Relaxed structures: PtAu2Cu4

In PtAu2Cu4, one Pt atom in 4 was replaced by Al or Ag. All runs used one cell of 28 atoms, in which the atoms and the lattice relaxed.

PtAu2Cu4 (I4/mmm), relaxed in PBEsol:
{"group": "I4/mmm", "cell": {"a": 5.418, "c": 7.107}, "sites": [["Au", "4c", 0, 0.5, 0], ["Cu", "8f", 0.25, 0.25, 0.25], ["Pt", "2a", 0, 0, 0]]}

PtAu2Cu4 (I4/mmm), relaxed in HSE06:
{"group": "I4/mmm", "cell": {"a": 5.503, "c": 7.178}, "sites": [["Au", "4c", 0, 0.5, 0], ["Cu", "8f", 0.25, 0.25, 0.25], ["Pt", "2a", 0, 0, 0]]}

PtAu2Cu4 (I4/mmm), relaxed in HISS:
{"group": "I4/mmm", "cell": {"a": 5.506, "c": 7.15}, "sites": [["Au", "4c", 0, 0.5, 0], ["Cu", "8f", 0.25, 0.25, 0.25], ["Pt", "2a", 0, 0, 0]]}

Al substituting for Pt in PtAu2Cu4 (I4/mmm), 1 in 4, relaxed in r2SCAN:
{"group": "I4/mmm", "cell": {"a": 7.599, "c": 14.618}, "sites": [["Al", "2a", 0, 0, 0], ["Au", "8f", 0.25, 0.25, 0.25], ["Au", "8h", 0.2441, 0.2441, 0], ["Cu", "16n", 0, 0.2448, 0.1269], ["Cu", "16n", 0, 0.2516, 0.3764], ["Pt", "2b", 0, 0, 0.5], ["Pt", "4d", 0, 0.5, 0.25]]}

Al substituting for Pt in PtAu2Cu4 (I4/mmm), 1 in 4, relaxed in PBEsol:
{"group": "I4/mmm", "cell": {"a": 7.546, "c": 14.567}, "sites": [["Al", "2a", 0, 0, 0], ["Au", "8f", 0.25, 0.25, 0.25], ["Au", "8h", 0.2442, 0.2442, 0], ["Cu", "16n", 0, 0.2457, 0.1267], ["Cu", "16n", 0, 0.2515, 0.3764], ["Pt", "2b", 0, 0, 0.5], ["Pt", "4d", 0, 0.5, 0.25]]}

Al substituting for Pt in PtAu2Cu4 (I4/mmm), 1 in 4, relaxed in HSE06:
{"group": "I4/mmm", "cell": {"a": 7.646, "c": 14.779}, "sites": [["Al", "2a", 0, 0, 0], ["Au", "8f", 0.25, 0.25, 0.25], ["Au", "8h", 0.2442, 0.2442, 0], ["Cu", "16n", 0, 0.2464, 0.127], ["Cu", "16n", 0, 0.2512, 0.3763], ["Pt", "2b", 0, 0, 0.5], ["Pt", "4d", 0, 0.5, 0.25]]}

Al substituting for Pt in PtAu2Cu4 (I4/mmm), 1 in 4, relaxed in HISS:
{"group": "I4/mmm", "cell": {"a": 7.641, "c": 14.759}, "sites": [["Al", "2a", 0, 0, 0], ["Au", "8f", 0.25, 0.25, 0.25], ["Au", "8h", 0.2443, 0.2443, 0], ["Cu", "16n", 0, 0.2464, 0.127], ["Cu", "16n", 0, 0.2512, 0.3762], ["Pt", "2b", 0, 0, 0.5], ["Pt", "4d", 0, 0.5, 0.25]]}

Ag substituting for Pt in PtAu2Cu4 (I4/mmm), 1 in 4, relaxed in r2SCAN:
{"group": "I4/mmm", "cell": {"a": 7.743, "c": 14.254}, "sites": [["Ag", "2a", 0, 0, 0], ["Au", "8f", 0.25, 0.25, 0.25], ["Au", "8h", 0.2499, 0.2499, 0.5], ["Cu", "16n", 0, 0.2493, 0.3748], ["Cu", "16n", 0, 0.2556, 0.1246], ["Pt", "2b", 0, 0, 0.5], ["Pt", "4d", 0, 0.5, 0.25]]}

Ag substituting for Pt in PtAu2Cu4 (I4/mmm), 1 in 4, relaxed in PBEsol:
{"group": "I4/mmm", "cell": {"a": 7.673, "c": 14.239}, "sites": [["Ag", "2a", 0, 0, 0], ["Au", "8f", 0.25, 0.25, 0.25], ["Au", "8h", 0.2499, 0.2499, 0.5], ["Cu", "16n", 0, 0.2496, 0.3748], ["Cu", "16n", 0, 0.2544, 0.1248], ["Pt", "2b", 0, 0, 0.5], ["Pt", "4d", 0, 0.5, 0.25]]}

Ag substituting for Pt in PtAu2Cu4 (I4/mmm), 1 in 4, relaxed in HSE06:
{"group": "I4/mmm", "cell": {"a": 7.81, "c": 14.353}, "sites": [["Ag", "2a", 0, 0, 0], ["Au", "8f", 0.25, 0.25, 0.25], ["Au", "8h", 0.2491, 0.2491, 0.5], ["Cu", "16n", 0, 0.2489, 0.3744], ["Cu", "16n", 0, 0.2564, 0.1245], ["Pt", "2b", 0, 0, 0.5], ["Pt", "4d", 0, 0.5, 0.25]]}

Ag substituting for Pt in PtAu2Cu4 (I4/mmm), 1 in 4, relaxed in HISS:
{"group": "I4/mmm", "cell": {"a": 7.814, "c": 14.31}, "sites": [["Ag", "2a", 0, 0, 0], ["Au", "8f", 0.25, 0.25, 0.25], ["Au", "8h", 0.2489, 0.2489, 0.5], ["Cu", "16n", 0, 0.2487, 0.3743], ["Cu", "16n", 0, 0.2567, 0.1245], ["Pt", "2b", 0, 0, 0.5], ["Pt", "4d", 0, 0.5, 0.25]]}
